Relaxed structures: Sn2S3Se

In a sheet of Sn2S3Se, every Sn atom was replaced by Ti, Ge, Zr or Pt. Each began in the structure of Sn2S3Se, and the atoms and the in-plane lattice relaxed within its symmetry.

A sheet of Sn2S3Se, relaxed in PBE (GPAW):
6
Lattice="6.4693 0 0 0 3.7396 0 0 0 16.1012" pbc="T T F"
S 2.153 0 6.506
S 5.393 1.87 6.499
Sn 6.459 0 7.969
Sn 3.245 1.87 7.97
S 4.317 0 9.428
Se 1.076 1.87 9.602

A sheet of Ti2S3Se, relaxed in PBEsol (Quantum ESPRESSO):
6
Lattice="5.8572 0 0 0 3.378 0 0 0 16.0165" pbc="T T F"
S 1.942 0 6.535
S 4.886 1.689 6.516
Ti 5.842 0 7.897
Ti 2.952 1.689 7.92
S 3.901 0 9.336
Se 0.978 1.689 9.529

A sheet of Ge2S3Se, relaxed in PBEsol (Quantum ESPRESSO):
6
Lattice="5.954 0 0 0 3.4373 0 0 0 15.9272" pbc="T T F"
S 1.984 0 6.513
S 4.959 1.719 6.499
Ge 5.938 0 7.883
Ge 2.99 1.719 7.891
S 3.982 0 9.262
Se 0.987 1.719 9.426

A sheet of Zr2S3Se, relaxed in PBEsol (Quantum ESPRESSO):
6
Lattice="6.3323 0 0 0 3.6574 0 0 0 16.1534" pbc="T T F"
S 2.103 0 6.566
S 5.285 1.829 6.556
Zr 6.319 0 7.973
Zr 3.178 1.829 7.99
S 4.218 0 9.423
Se 1.058 1.829 9.621

A sheet of Zr2S3Se, relaxed in PBE (GPAW):
6
Lattice="6.4196 0 0 0 3.7077 0 0 0 16.1534" pbc="T T F"
S 2.132 0 6.567
S 5.358 1.854 6.555
Zr 6.407 0 7.97
Zr 3.223 1.854 7.99
S 4.277 0 9.422
Se 1.072 1.854 9.625

A sheet of Pt2S3Se, relaxed in PBEsol (Quantum ESPRESSO):
6
Lattice="6.1855 0 0 0 3.5695 0 0 0 16.0403" pbc="T T F"
S 5.158 1.785 6.706
S 2.057 0 6.771
Pt 6.165 0 7.94
Pt 3.112 1.785 7.949
S 4.13 0 9.136
Se 1.027 1.785 9.299

A sheet of Pt2S3Se, relaxed in PBE (GPAW):
6
Lattice="6.2618 0 0 0 3.614 0 0 0 16.0403" pbc="T T F"
S 5.222 1.807 6.691
S 2.082 0 6.758
Pt 6.241 0 7.941
Pt 3.151 1.807 7.949
S 4.181 0 9.149
Se 1.039 1.807 9.313

A sheet of Ge2S3Se, held on the lattice of Sn2S3Se, relaxed in PBEsol (Quantum ESPRESSO):
6
Lattice="6.3732 0 0 0 3.6849 0 0 0 16.1012" pbc="T T F"
S 2.124 0 6.664
S 5.308 1.842 6.654
Ge 6.348 0 7.982
Ge 3.207 1.842 7.965
S 4.261 0 9.275
Se 1.058 1.842 9.435

A sheet of Ge2S3Se, held on the lattice of Sn2S3Se, relaxed in PBE (GPAW):
6
Lattice="6.4689 0 0 0 3.7406 0 0 0 16.1012" pbc="T T F"
S 5.387 1.87 6.645
S 2.157 0 6.655
Ge 6.441 0 7.986
Ge 3.256 1.87 7.96
S 4.325 0 9.282
Se 1.075 1.87 9.446
